Relaxed structures: LaPtSn2

In LaPtSn2, every Sn atom was replaced by Al, Si, Ge or Pb. Each began in the structure of LaPtSn2, and the atoms and the lattice relaxed within its symmetry.

LaPtSi2 (Cmcm), relaxed in PBEsol (VASP):
{"group": "Cmcm", "cell": {"a": 4.313, "b": 16.761, "c": 4.248}, "sites": [["La", "4c", 0, 0.1055, 0.75], ["Pt", "4c", 0, 0.3199, 0.75], ["Si", "4c", 0, 0.2492, 0.25], ["Si", "4c", 0, 0.4641, 0.75]]}

LaPtGe2 (Cmcm), relaxed in PBEsol (VASP):
{"group": "Cmcm", "cell": {"a": 4.365, "b": 17.167, "c": 4.407}, "sites": [["Ge", "4c", 0, 0.2503, 0.75], ["Ge", "4c", 0, 0.4645, 0.25], ["La", "4c", 0, 0.1085, 0.25], ["Pt", "4c", 0, 0.3218, 0.25]]}

LaPtAl2 (P21/m), held on the lattice of LaPtSn2, relaxed in PBEsol (VASP):
{"group": "P2_1/m", "cell": {"a": 4.56, "b": 4.567, "c": 9.668, "beta": 102.1}, "sites": [["Al", "2e", 0.2539, 0.25, 0.4989], ["Al", "2e", 0.4511, 0.75, 0.9143], ["La", "2e", 0.1127, 0.75, 0.2293], ["Pt", "2e", 0.3116, 0.75, 0.6424]]}
